Relaxed structures: Sr2Zn3Ga4Si

One point defect at a time was put into Sr2Zn3Ga4Si: Zn vacancy (5-fold site); Ga vacancy (site 1 of 3). The perfect cell has 30 atoms. Its lattice was held, and the atoms relaxed.

Sr2Zn3Ga4Si (P-4m2), relaxed in BEEF-vdW (VASP):
{"group": "P-4m2", "cell": {"a": 4.414, "c": 10.887}, "sites": [["Ga", "1c", 0.5, 0.5, 0.5], ["Ga", "1d", 0, 0, 0.5], ["Ga", "2g", 0, 0.5, 0.1308], ["Si", "1b", 0.5, 0.5, 0], ["Sr", "2g", 0, 0.5, 0.7546], ["Zn", "1a", 0, 0, 0], ["Zn", "2g", 0, 0.5, 0.3657]]}

Sr2Zn3Ga4Si (P-4m2), relaxed in r2SCAN+rVV10 (our DFT code):
{"group": "P-4m2", "cell": {"a": 4.295, "c": 10.718}, "sites": [["Ga", "1c", 0.5, 0.5, 0.5], ["Ga", "1d", 0, 0, 0.5], ["Ga", "2g", 0, 0.5, 0.1332], ["Si", "1b", 0.5, 0.5, 0], ["Sr", "2g", 0, 0.5, 0.7525], ["Zn", "1a", 0, 0, 0], ["Zn", "2g", 0, 0.5, 0.3661]]}

A neutral Zn vacancy (5-fold site) in Sr2Zn3Ga4Si (P-4m2), 30-atom cell, relaxed in r2SCAN (our DFT code):
29
Lattice="4.3201 4.3201 0 -4.3201 8.6403 0 0 0 10.754" pbc="T T T"
Si 2.164 2.177 0.018
Si 2.156 6.463 0.018
Ga -2.161 8.646 1.425
Ga 2.161 8.635 1.425
Ga 2.16 4.32 1.475
Sr 0 2.16 2.624
Sr -0.01 6.488 2.671
Sr 0.01 10.792 2.671
Zn -2.152 4.306 3.943
Zn -2.168 8.655 3.943
Zn 2.16 4.32 4.02
Ga 0.027 0.161 5.443
Ga 2.007 2.134 5.437
Ga -0.027 4.16 5.443
Ga -2.16 6.48 5.359
Ga 2.313 6.506 5.437
Ga 0 8.64 5.351
Zn 0.056 6.427 6.743
Zn -0.056 10.854 6.743
Sr -2.154 4.314 8.072
Sr 2.16 4.32 8.066
Sr -2.166 8.646 8.072
Ga 0 2.16 9.283
Ga 0.009 6.485 9.303
Ga -0.009 10.795 9.303
Zn 0.018 4.311 10.739
Zn 4.302 4.329 10.739
Si -2.16 6.48 10.745
Zn 0 8.64 10.745

A neutral Zn vacancy (5-fold site) in Sr2Zn3Ga4Si (P-4m2), 30-atom cell, relaxed in PBEsol (our DFT code):
29
Lattice="4.2856 4.2856 0 -4.2856 8.5711 0 0 0 10.6689" pbc="T T T"
Ga -2.135 4.274 1.416
Ga -2.15 8.583 1.416
Ga 2.143 4.286 1.468
Sr 0 2.143 2.614
Sr -0.01 6.438 2.637
Sr 0.01 10.704 2.637
Zn -2.129 4.266 3.912
Zn -2.156 8.591 3.912
Zn 2.143 4.286 3.991
Ga -2.143 6.428 5.319
Ga 0 8.571 5.314
Ga 0.025 0.171 5.431
Ga 1.983 2.119 5.419
Ga -0.025 4.114 5.431
Ga 2.303 6.452 5.419
Zn 0.055 6.374 6.701
Zn -0.055 10.768 6.701
Sr 2.143 4.286 8.01
Sr -2.128 8.557 8.024
Sr 2.128 8.586 8.024
Ga 0 2.143 9.076
Ga 0.02 6.417 9.238
Ga -0.02 10.726 9.238
Zn -0.021 0.058 10.64
Zn 0.021 4.227 10.64
Si 2.104 2.163 10.666
Si -2.143 6.428 10.665
Si 2.182 6.408 10.666
Zn 0 8.571 10.662

A neutral Zn vacancy (5-fold site) in Sr2Zn3Ga4Si (P-4m2), 30-atom cell, relaxed in BEEF-vdW (VASP):
29
Lattice="4.4136 4.4136 0 -4.4136 8.8273 0 0 0 10.8873" pbc="T T T"
Si -2.207 6.62 0.006
Ga -2.194 4.4 1.416
Ga -2.219 8.841 1.416
Ga 2.207 4.414 1.468
Sr 0 2.207 2.652
Sr -0.006 6.629 2.666
Sr 0.006 11.026 2.666
Zn -2.187 4.387 3.981
Zn -2.227 8.854 3.981
Zn 2.207 4.414 4.069
Ga -2.207 6.62 5.416
Ga 0 8.827 5.41
Ga 0.028 0.192 5.57
Ga 2.025 2.182 5.56
Ga -0.028 4.221 5.57
Ga 2.389 6.645 5.56
Zn 0.054 6.565 6.848
Zn -0.054 11.089 6.848
Sr 2.207 4.414 8.199
Sr -2.178 8.8 8.215
Sr 2.178 8.855 8.215
Ga 0 2.207 9.206
Ga 0.027 6.599 9.463
Ga -0.027 11.055 9.463
Zn -0.024 0.096 10.842
Zn 0.024 4.318 10.842
Si 2.154 2.225 10.881
Si 2.26 6.602 10.881
Zn 0 8.827 10.882

A neutral Zn vacancy (5-fold site) in Sr2Zn3Ga4Si (P-4m2), 30-atom cell, relaxed in r2SCAN+rVV10 (our DFT code):
29
Lattice="4.2954 4.2954 0 -4.2954 8.5907 0 0 0 10.7178" pbc="T T T"
Si 2.146 2.164 0.013
Si 2.149 6.427 0.013
Ga -2.149 8.596 1.426
Ga 2.149 8.585 1.426
Ga 2.148 4.295 1.472
Sr 0 2.148 2.619
Sr -0.01 6.451 2.665
Sr 0.01 10.731 2.665
Zn -2.138 4.279 3.931
Zn -2.157 8.607 3.931
Zn 2.148 4.295 4.003
Ga -2.148 6.443 5.341
Ga 0 8.591 5.336
Ga 0.025 0.162 5.428
Ga 1.994 2.124 5.421
Ga -0.025 4.133 5.428
Ga 2.301 6.467 5.421
Zn 0.055 6.389 6.723
Zn -0.055 10.793 6.723
Sr -2.144 4.291 8.042
Sr 2.148 4.295 8.037
Sr -2.152 8.595 8.042
Ga 0 2.148 9.229
Ga 0.009 6.446 9.269
Ga -0.009 10.736 9.269
Zn 0.017 4.28 10.702
Zn 4.278 4.311 10.702
Si -2.148 6.443 10.709
Zn 0 8.591 10.71

A neutral Ga vacancy (site 1 of 3) in Sr2Zn3Ga4Si (P-4m2), 30-atom cell, relaxed in r2SCAN (our DFT code):
{"group": "C222", "cell": {"a": 6.11, "b": 18.329, "c": 10.754}, "sites": [["Ga", "2d", 0, 0, 0.5], ["Ga", "4h", 0, 0.1754, 0.5], ["Ga", "4h", 0, 0.3298, 0.5], ["Ga", "4k", 0.25, 0.25, 0.1286], ["Ga", "8l", 0.2474, 0.4187, 0.8616], ["Si", "2b", 0, 0.5, 0], ["Si", "4g", 0, 0.1639, 0], ["Sr", "4k", 0.25, 0.25, 0.7563], ["Sr", "8l", 0.2474, 0.0833, 0.2545], ["Zn", "2a", 0, 0, 0], ["Zn", "4g", 0, 0.337, 0], ["Zn", "4k", 0.25, 0.25, 0.3599], ["Zn", "8l", 0.2473, 0.0851, 0.6208]]}

A neutral Ga vacancy (site 1 of 3) in Sr2Zn3Ga4Si (P-4m2), 30-atom cell, relaxed in PBEsol (our DFT code):
{"group": "C222", "cell": {"a": 6.061, "b": 18.182, "c": 10.669}, "sites": [["Ga", "2d", 0, 0, 0.5], ["Ga", "4h", 0, 0.174, 0.5], ["Ga", "4h", 0, 0.3295, 0.5], ["Ga", "4k", 0.25, 0.25, 0.1283], ["Ga", "8l", 0.2469, 0.419, 0.86], ["Si", "2b", 0, 0.5, 0], ["Si", "4g", 0, 0.163, 0], ["Sr", "4k", 0.25, 0.25, 0.7568], ["Sr", "8l", 0.2458, 0.0837, 0.2532], ["Zn", "2a", 0, 0, 0], ["Zn", "4g", 0, 0.3374, 0], ["Zn", "4k", 0.25, 0.25, 0.3596], ["Zn", "8l", 0.2476, 0.4162, 0.6205]]}

A neutral Ga vacancy (site 1 of 3) in Sr2Zn3Ga4Si (P-4m2), 30-atom cell, relaxed in BEEF-vdW (VASP):
{"group": "C222", "cell": {"a": 6.242, "b": 18.725, "c": 10.887}, "sites": [["Ga", "2d", 0, 0, 0.5], ["Ga", "4h", 0, 0.1742, 0.5], ["Ga", "4h", 0, 0.3301, 0.5], ["Ga", "4k", 0.25, 0.25, 0.1263], ["Ga", "8l", 0.2466, 0.4188, 0.863], ["Si", "2b", 0, 0.5, 0], ["Si", "4g", 0, 0.164, 0], ["Sr", "4k", 0.25, 0.25, 0.7581], ["Sr", "8l", 0.2447, 0.0838, 0.25], ["Zn", "2a", 0, 0, 0], ["Zn", "4g", 0, 0.3369, 0], ["Zn", "4k", 0.25, 0.25, 0.3591], ["Zn", "8l", 0.2468, 0.4168, 0.6211]]}

A neutral Ga vacancy (site 1 of 3) in Sr2Zn3Ga4Si (P-4m2), 30-atom cell, relaxed in r2SCAN+rVV10 (our DFT code):
{"group": "C222", "cell": {"a": 6.075, "b": 18.224, "c": 10.718}, "sites": [["Ga", "2d", 0, 0, 0.5], ["Ga", "4h", 0, 0.175, 0.5], ["Ga", "4h", 0, 0.3297, 0.5], ["Ga", "4k", 0.25, 0.25, 0.1288], ["Ga", "8l", 0.2472, 0.4188, 0.8609], ["Si", "2b", 0, 0.5, 0], ["Si", "4g", 0, 0.1637, 0], ["Sr", "4k", 0.25, 0.25, 0.7561], ["Sr", "8l", 0.2471, 0.0834, 0.2547], ["Zn", "2a", 0, 0, 0], ["Zn", "4g", 0, 0.3371, 0], ["Zn", "4k", 0.25, 0.25, 0.3597], ["Zn", "8l", 0.2489, 0.0847, 0.6207]]}
